Relaxed structures: NbCo

A uniaxial stress strained NbCo along [111]. Positive strain is tensile. The atoms and the rest of the lattice relaxed, so that the only stress is the imposed one.

NbCo (Pm-3m), spin-polarized, relaxed in LDA (GPAW):
{"group": "Pm-3m", "cell": {"a": 3.001}, "sites": [["Co", "1a", 0, 0, 0], ["Nb", "1b", 0.5, 0.5, 0.5]]}

NbCo (Pm-3m), -0.5% uniaxial strain along [111], spin-polarized, relaxed in PBEsol (VASP):
{"group": "R-3m", "cell": {"a": 4.3, "c": 5.23}, "sites": [["Co", "3a", 0, 0, 0], ["Nb", "3b", 0, 0, 0.5]]}

NbCo (Pm-3m), +0.5% uniaxial strain along [111], spin-polarized, relaxed in PBEsol (VASP):
{"group": "R-3m", "cell": {"a": 4.284, "c": 5.282}, "sites": [["Co", "3a", 0, 0, 0], ["Nb", "3b", 0, 0, 0.5]]}

NbCo (Pm-3m), +1% uniaxial strain along [111], spin-polarized, relaxed in PBEsol (VASP):
{"group": "R-3m", "cell": {"a": 4.275, "c": 5.309}, "sites": [["Co", "3a", 0, 0, 0], ["Nb", "3b", 0, 0, 0.5]]}

NbCo (Pm-3m), +1% uniaxial strain along [111], spin-polarized, relaxed in LDA (GPAW):
{"group": "R-3m", "cell": {"a": 4.226, "c": 5.25}, "sites": [["Co", "3a", 0, 0, 0], ["Nb", "3b", 0, 0, 0.5]]}

NbCo (Pm-3m), +1% uniaxial strain along [111], other dimensions held, spin-polarized, relaxed in PBEsol (VASP):
{"group": "R-3m", "cell": {"a": 4.292, "c": 5.309}, "sites": [["Co", "3a", 0, 0, 0], ["Nb", "3b", 0, 0, 0.5]]}
